Relaxed structures: MgIn5Se8

One point defect at a time was put into MgIn5Se8: In vacancy (6-fold site); Se interstitial; N interstitial. The perfect cell has 28 atoms. Its lattice was held, and the atoms relaxed.

A neutral In vacancy (6-fold site) in MgIn5Se8 (I-4m2), 28-atom cell, relaxed in r2SCAN:
27
Lattice="-5.7221 5.7223 0 5.7221 5.7223 0 0 0 -11.4445" pbc="T T T"
Mg 0 0 -11.438
Se -1.322 4.394 -10.145
Se 1.328 7.044 -10.145
In 1.476 4.246 -9.964
In -1.462 7.185 -9.995
Se -4.205 7.226 -9.897
Se -1.504 9.928 -9.897
In -2.917 2.917 -8.587
Se 1.566 4.156 -7.232
Se -1.455 7.178 -7.227
Se -1.327 1.327 -7.09
In -4.207 7.105 -7.097
In -1.382 9.93 -7.097
Se -4.345 4.346 -6.951
Mg 0.084 5.639 -5.652
Se -1.491 4.176 -4.257
Se -4.379 6.955 -4.339
Se 1.547 7.214 -4.257
Se -1.233 10.102 -4.339
In -1.46 1.46 -4.246
In 2.724 2.998 -3.014
In -1.571 4.329 -1.59
In 1.393 7.293 -1.59
Se -1.544 1.544 -1.483
Se -4.245 4.245 -1.473
Se -1.406 7.128 -1.372
Se 1.271 4.452 -1.307

A neutral In vacancy (6-fold site) in MgIn5Se8 (I-4m2), 28-atom cell, relaxed in PBEsol (doubtful: it relaxed to a cell whose proportions differ from the given one's by over 8%):
27
Lattice="-5.696 5.6964 0 5.696 5.6964 0 0 0 -11.3928" pbc="T T T"
Mg -0.001 0.001 -11.388
Se -1.317 4.374 -10.118
Se 1.323 7.014 -10.118
In 1.468 4.229 -9.917
In -1.451 7.148 -9.945
Se -4.183 7.193 -9.839
Se -1.497 9.88 -9.839
In -2.903 2.903 -8.54
Se 1.571 4.126 -7.19
Se -1.44 7.137 -7.191
Se -1.308 1.308 -7.053
In -4.179 7.063 -7.053
In -1.366 9.876 -7.053
Se -4.31 4.311 -6.859
Mg 0.096 5.6 -5.599
Se -1.548 4.163 -4.261
Se -4.356 6.878 -4.304
Se 1.532 7.245 -4.261
Se -1.181 10.052 -4.304
In -1.452 1.452 -4.234
In 2.711 2.986 -3.011
In -1.569 4.32 -1.597
In 1.377 7.266 -1.597
Se -1.55 1.55 -1.483
Se -4.245 4.246 -1.526
Se -1.402 7.098 -1.362
Se 1.252 4.445 -1.311

A neutral Se interstitial in MgIn5Se8 (I-4m2), 28-atom cell, relaxed in r2SCAN:
29
Lattice="-5.7221 5.7223 0 5.7221 5.7223 0 0 0 -11.4445" pbc="T T T"
Mg 5.66 5.757 -11.291
Se -1.252 4.224 -10.075
Se 1.267 6.911 -10.139
Se -1.499 9.668 -10.128
In -1.434 6.94 -9.993
In 1.53 4.165 -9.912
Se -4.146 7.144 -9.806
In 1.752 9.591 -9.584
Se 4.068 6.469 -8.391
Se -1.408 7.166 -7.178
In -1.273 9.886 -7.163
Se 1.714 4.208 -7.126
Se -4.311 4.462 -6.857
In -4.176 7.216 -6.944
Se -1.083 2.228 -6.699
Mg 0.095 5.654 -5.667
Se -1.266 10.123 -4.353
Se -4.328 7.063 -4.185
In -4.164 4.28 -4.131
In 4.261 7.138 -4.144
Se 1.523 7.22 -4.123
Se -1.421 4.233 -4.05
In -2.798 8.635 -2.81
Se -1.36 6.999 -1.361
In 1.395 7.132 -1.392
Se 4.177 7.187 -1.429
Se 1.501 9.923 -1.412
In -1.43 4.207 -1.348
Se 1.359 4.334 -1.302

A neutral Se interstitial in MgIn5Se8 (I-4m2), 28-atom cell, relaxed in PBEsol:
29
Lattice="-5.696 5.6964 0 5.696 5.6964 0 0 0 -11.3928" pbc="T T T"
Mg 5.582 5.809 -11.221
Se -1.452 9.602 -10.098
Se -1.242 4.15 -10.001
Se 1.291 6.886 -10.045
In 1.552 4.134 -9.863
In -1.395 6.852 -9.911
Se -4.092 7.083 -9.742
In 1.724 9.579 -9.553
Se 4.115 6.371 -8.457
Se 1.748 4.2 -7.096
Se -1.411 7.122 -7.137
In -1.217 9.817 -7.114
In -4.178 7.19 -6.906
Se -1.109 2.246 -6.762
Se -4.25 4.44 -6.83
Mg 0.099 5.612 -5.645
Se -1.258 10.094 -4.342
Se 1.339 1.348 -4.17
In 4.191 7.125 -4.198
In -4.163 4.288 -4.08
Se 1.478 7.21 -4.091
Se -1.43 4.207 -4.044
In -2.789 8.594 -2.794
Se 4.127 7.164 -1.464
In 1.376 7.119 -1.357
Se 1.485 9.9 -1.358
In -1.428 4.182 -1.33
Se 1.345 4.326 -1.276
Se -1.359 6.956 -1.326

A neutral N interstitial in MgIn5Se8 (I-4m2), 28-atom cell, relaxed in r2SCAN:
29
Lattice="-5.7221 5.7223 0 5.7221 5.7223 0 0 0 -11.4445" pbc="T T T"
Se 1.199 7.043 -10.252
Se -1.309 4.419 -10.184
In -1.526 7.217 -10.067
In 1.506 4.265 -10.018
Se 1.472 1.499 -9.918
Se 4.23 4.24 -9.95
In 2.508 8.931 -8.907
N 2.687 7.509 -7.388
Se 1.463 4.18 -7.267
Se -1.427 7.235 -7.302
In 1.478 1.5 -7.145
In -1.509 9.912 -7.111
Se -4.467 4.576 -7
Se 4.28 6.874 -6.877
Mg 1.037 6.648 -6.619
Se -4.39 7.04 -4.38
Se -1.264 10.049 -4.301
In -4.131 4.235 -4.231
Se -1.449 4.207 -4.219
Se 1.479 7.22 -4.166
In 4.239 7.199 -4.162
In 2.822 2.891 -2.917
In -1.49 4.233 -1.549
In 1.364 7.168 -1.483
Se 1.484 9.923 -1.479
Se -1.428 7.043 -1.384
Se 4.16 7.198 -1.448
Se 1.297 4.367 -1.349
Mg -0.01 11.432 -0.01

A neutral N interstitial in MgIn5Se8 (I-4m2), 28-atom cell, relaxed in PBEsol (doubtful: it relaxed to a cell whose proportions differ from the given one's by over 8%):
29
Lattice="-5.696 5.6964 0 5.696 5.6964 0 0 0 -11.3928" pbc="T T T"
Se -1.283 4.419 -10.166
Se 1.192 7.015 -10.175
In 1.513 4.248 -9.96
In -1.529 7.185 -10.013
Se 1.455 1.498 -9.867
Se -1.479 9.91 -9.883
In -3.187 3.233 -8.89
Se -1.461 7.165 -7.262
N 2.719 7.55 -7.333
Se 1.421 4.179 -7.23
In 1.431 1.487 -7.111
In -1.545 9.828 -7.051
Se -4.486 4.525 -6.97
Se 4.276 6.82 -6.845
Mg 1.037 6.685 -6.635
Se -4.375 6.984 -4.358
Se -1.242 9.999 -4.279
In -4.083 4.191 -4.233
Se -1.412 4.177 -4.227
Se 1.471 7.171 -4.153
In 4.217 7.147 -4.134
In 2.806 2.871 -2.905
In -1.469 4.22 -1.566
In 1.36 7.143 -1.462
Se 1.491 9.877 -1.489
Se -1.413 7.011 -1.372
Se 4.134 7.172 -1.434
Se 1.296 4.355 -1.33
Mg -0.007 11.37 -0.015
